Relaxed structures: PdZn7

In PdZn7, every Pd atom was replaced by Ni or Cu. Each began in the structure of PdZn7, and the atoms and the lattice relaxed within its symmetry.

PdZn7 (Fm-3m), relaxed in PBEsol (VASP):
{"group": "Fm-3m", "cell": {"a": 7.61}, "sites": [["Pd", "4a", 0, 0, 0], ["Zn", "4b", 0, 0, 0.5], ["Zn", "24d", 0, 0.25, 0.25]]}

PdZn7 (Fm-3m), relaxed in BEEF-vdW (VASP):
{"group": "Fm-3m", "cell": {"a": 7.845}, "sites": [["Pd", "4a", 0, 0, 0], ["Zn", "4b", 0, 0, 0.5], ["Zn", "24d", 0, 0.25, 0.25]]}

NiZn7 (Fm-3m), relaxed in r2SCAN (VASP):
{"group": "Fm-3m", "cell": {"a": 7.52}, "sites": [["Ni", "4a", 0, 0, 0], ["Zn", "4b", 0, 0, 0.5], ["Zn", "24d", 0, 0.25, 0.25]]}

NiZn7 (Fm-3m), relaxed in BEEF-vdW (VASP):
{"group": "Fm-3m", "cell": {"a": 7.712}, "sites": [["Ni", "4a", 0, 0, 0], ["Zn", "4b", 0, 0, 0.5], ["Zn", "24d", 0, 0.25, 0.25]]}

CuZn7 (Fm-3m), relaxed in PBEsol (VASP):
{"group": "Fm-3m", "cell": {"a": 7.576}, "sites": [["Cu", "4a", 0, 0, 0], ["Zn", "4b", 0, 0, 0.5], ["Zn", "24d", 0, 0.25, 0.25]]}

CuZn7 (Fm-3m), relaxed in BEEF-vdW (VASP):
{"group": "Fm-3m", "cell": {"a": 7.835}, "sites": [["Cu", "4a", 0, 0, 0], ["Zn", "4b", 0, 0, 0.5], ["Zn", "24d", 0, 0.25, 0.25]]}
